Computed properties of Ti2PtAgAl2 (P-6m2)

The starting structure is a calculated one from the Open Quantum Materials Database.

PBEsol: plane-wave DFT (our DFT code), gave the structure
PET-OMAD-S: machine-learned potential, relaxed for itself

Computing times, on virtual CPUs of a shared AMD EPYC server
Method | k-points | One run
PBEsol (our DFT code) | 10×10×7 | 23 s on 1 CPU
r2SCAN (our DFT code) | 10×10×7 | 46 s on 1 CPU
SCAN+rVV10 (VASP) | 10×10×7 | not given
HSE06 (our DFT code) | 8×8×6 | 49 s on 4 CPUs
PET-OMAD-S | n/a | under 1 s on 1 CPU
PBEsol+DMFT (w2dynamics) | 14×14×10 | not given
One run is the wall time to compute the 6-atom cell from scratch, at fixed geometry with those k-points, plus any analysis of its bands, orbitals and charges, which differs between methods. DMFT's k-points and times are for primitive cells, which can have fewer atoms, and one run covers its bands and all the iterations of its loop.

PBEsol: This metal's shear constants change too much with the k-mesh or smearing to give. The plasma energy is the unscreened one, from the bands' slopes on the Fermi surface, which was sampled on a fine grid of its own, and not on the k-mesh. It is not the plasmon's energy, which is shifted by transitions between bands. Among metals that have been measured, Drude fits to optical data mostly come within 10% of such values for simple and noble metals. They are up to about 40% lower for transition metals and their compounds, and lower still for strongly correlated ones. The mean over directions is a root mean square, and can be far from the value in any one direction: here the values in the basal plane and along c differ by a factor of up to 2.4. Spin-orbit coupling can matter with Pt: in tests on metals with 5d elements, it lowered the plasma energy by 5% typically and 17% at most. The product ρλ of resistivity and mean free path follows from the Fermi surface alone, which was sampled on a fine grid of its own, and not on the k-mesh. It assumes one mean free path λ for all electrons, and gives neither ρ nor λ by itself. The smaller it is, the less resistivity a thin film's or wire's surfaces add. As a guide to real films it is rough: among metals that have been measured, fits to resistivity against thickness match it for some, and are larger for most, at times tenfold. The mean over directions is a harmonic one, and can be far from the value in any one direction: here the values in the basal plane and along c differ by a factor of up to 5.3. Spin-orbit coupling can matter with Pt: in tests on W and Pt, it raised ρλ by 10 to 25%.

data_Ti2PtAgAl2
_symmetry_space_group_name_H-M 'P-6m2'
_symmetry_Int_Tables_number 187
_cell_length_a 4.425
_cell_length_b 4.425
_cell_length_c 5.484
_cell_angle_alpha 90
_cell_angle_beta 90
_cell_angle_gamma 120
loop_
_atom_site_label
_atom_site_fract_x
_atom_site_fract_y
_atom_site_fract_z
Al1 0.3333 0.6667 0.5
Al2 0.6667 0.3333 0
Ti1 0 0 0.2438
Ag1 0.6667 0.3333 0.5
Pt1 0.3333 0.6667 0

At 0 K, PBEsol finds an imaginary vibration in a supercell of 192 atoms, which may only come from too few k-points, though PBEsol in the program VASP finds no imaginary vibration at the zone centre.

Method | Formation energy (eV/atom) | Volume per atom (Å³) | Drude plasma energy (mean over directions), in eV | Resistivity times mean free path, ρλ (mean over directions), in 10⁻¹⁶ Ω m²
PBEsol | −0.560 | 15.50 | 4.24 | 10.1
PET-OMAD-S | −0.552 | 15.44 | n/a | n/a

It has no band gap in PBEsol, and the states at the Fermi level are mainly Ti d. It has none in HSE06 either. The force field EAM disagrees on the volume per atom, giving 17.10 Å³. SCAN+rVV10 in the program VASP disagrees on the formation energy, giving −0.713 eV/atom. Dynamical mean-field theory (PBEsol+DMFT in w2dynamics; U = 3.7 eV and J = 0.57 eV on Ti d) describes the paramagnet at 600 K. Such results depend on U and J. The paramagnet is a Fermi liquid. It has a mass enhancement of 1.2 and no large unscreened d moment.